Relaxed structures: NbPt3

Biaxial strain was applied to NbPt3 in the (100) plane. Positive strain is tensile. The atoms and the rest of the lattice relaxed, so that the only stress is the imposed one.

NbPt3 (Pmmn), -1% biaxial strain in the (100) plane, relaxed in r2SCAN (VASP):
{"group": "Pmmn", "origin": 2, "cell": {"a": 4.631, "b": 5.516, "c": 4.85}, "sites": [["Nb", "2a", 0.25, 0.25, 0.1583], ["Pt", "2b", 0.25, 0.75, 0.1604], ["Pt", "4e", 0.25, 0.5002, 0.6653]]}

NbPt3 (Pmmn), -1% biaxial strain in the (100) plane, relaxed in PBEsol (VASP):
{"group": "Pmmn", "origin": 2, "cell": {"a": 4.591, "b": 5.484, "c": 4.822}, "sites": [["Nb", "2a", 0.25, 0.25, 0.1592], ["Pt", "2b", 0.25, 0.75, 0.1613], ["Pt", "4e", 0.25, 0.5002, 0.6654]]}

NbPt3 (Pmmn), -0.5% biaxial strain in the (100) plane, relaxed in r2SCAN (VASP):
{"group": "Pmmn", "origin": 2, "cell": {"a": 4.61, "b": 5.544, "c": 4.874}, "sites": [["Nb", "2a", 0.25, 0.25, 0.1585], ["Pt", "2b", 0.25, 0.75, 0.16], ["Pt", "4e", 0.25, 0.5001, 0.6654]]}

NbPt3 (Pmmn), -0.5% biaxial strain in the (100) plane, relaxed in PBEsol (VASP):
{"group": "Pmmn", "origin": 2, "cell": {"a": 4.572, "b": 5.511, "c": 4.846}, "sites": [["Nb", "2a", 0.25, 0.25, 0.1593], ["Pt", "2b", 0.25, 0.75, 0.161], ["Pt", "4e", 0.25, 0.5, 0.6654]]}

NbPt3 (Pmmn), +0.5% biaxial strain in the (100) plane, relaxed in r2SCAN (VASP):
{"group": "Pmmn", "origin": 2, "cell": {"a": 4.571, "b": 5.6, "c": 4.923}, "sites": [["Nb", "2a", 0.25, 0.25, 0.1588], ["Pt", "2b", 0.25, 0.75, 0.1587], ["Pt", "4e", 0.25, 0.0002, 0.6654]]}

NbPt3 (Pmmn), +0.5% biaxial strain in the (100) plane, relaxed in PBEsol (VASP):
{"group": "Pmmn", "origin": 2, "cell": {"a": 4.534, "b": 5.567, "c": 4.895}, "sites": [["Nb", "2a", 0.25, 0.25, 0.1596], ["Pt", "2b", 0.25, 0.75, 0.1601], ["Pt", "4e", 0.25, 0.0003, 0.6654]]}

NbPt3 (Pmmn), +1% biaxial strain in the (100) plane, relaxed in r2SCAN (VASP):
{"group": "Pmmn", "origin": 2, "cell": {"a": 4.551, "b": 5.628, "c": 4.948}, "sites": [["Nb", "2a", 0.25, 0.25, 0.159], ["Pt", "2b", 0.25, 0.75, 0.1579], ["Pt", "4e", 0.25, 0.0004, 0.6654]]}

NbPt3 (Pmmn), +1% biaxial strain in the (100) plane, relaxed in PBEsol (VASP):
{"group": "Pmmn", "origin": 2, "cell": {"a": 4.516, "b": 5.594, "c": 4.919}, "sites": [["Nb", "2a", 0.25, 0.25, 0.1598], ["Pt", "2b", 0.25, 0.75, 0.1594], ["Pt", "4e", 0.25, 0.0004, 0.6654]]}

NbPt3 (Pmmn), +1% biaxial strain in the (100) plane, other dimensions held, relaxed in r2SCAN (VASP):
{"group": "Pmmn", "origin": 2, "cell": {"a": 4.591, "b": 5.628, "c": 4.948}, "sites": [["Nb", "2a", 0.25, 0.25, 0.1585], ["Pt", "2b", 0.25, 0.75, 0.1582], ["Pt", "4e", 0.25, 0.0002, 0.6656]]}

NbPt3 (Pmmn), +1% biaxial strain in the (100) plane, other dimensions held, relaxed in PBEsol (VASP):
{"group": "Pmmn", "origin": 2, "cell": {"a": 4.553, "b": 5.594, "c": 4.919}, "sites": [["Nb", "2a", 0.25, 0.25, 0.1594], ["Pt", "2b", 0.25, 0.75, 0.1596], ["Pt", "4e", 0.25, 0.0003, 0.6656]]}
